Relaxed structures: LaAgOS

Films of LaAgOS with (100) faces were cut to different thicknesses. Each has the bulk's composition, and bare surfaces. The in-plane lattice was held at the bulk's, and all atoms relaxed.

LaAgOS (P4/nmm), relaxed in PBEsol (GPAW):
{"group": "P4/nmm", "origin": 2, "cell": {"a": 4.034, "c": 8.856}, "sites": [["Ag", "2b", 0.25, 0.75, 0.5], ["La", "2c", 0.25, 0.25, 0.8612], ["O", "2a", 0.25, 0.75, 0], ["S", "2c", 0.25, 0.25, 0.3078]]}

The (100) surface of LaAgOS (P4/nmm), 4.0 Å film, relaxed in PBEsol (GPAW):
8
Lattice="4.0338 0 0 0 8.8554 0 0 0 15.0167" pbc="T T F"
S 0 3.118 6.162
Ag 2.017 4.528 6.533
O 2.017 8.295 6.667
La 0 7.402 7.38
La 2.017 1.454 7.637
O 0 0.561 8.35
Ag 0 4.327 8.484
S 2.017 5.738 8.854

The (100) surface of LaAgOS (P4/nmm), 8.1 Å film, relaxed in PBEsol (GPAW):
16
Lattice="4.0338 0 0 0 8.8554 0 0 0 19.05" pbc="T T F"
S 0 2.732 6.494
O 2.017 8.545 6.514
Ag 2.017 4.124 6.676
La 0 7.527 6.724
La 2.017 1.189 8.343
S 2.017 6.093 8.413
O 0 8.815 8.532
Ag 0 4.23 8.586
O 2.017 0.04 10.518
Ag 2.017 4.626 10.464
S 0 2.763 10.637
La 0 7.666 10.707
La 2.017 1.328 12.326
Ag 0 4.731 12.374
O 0 0.311 12.536
S 2.017 6.124 12.556
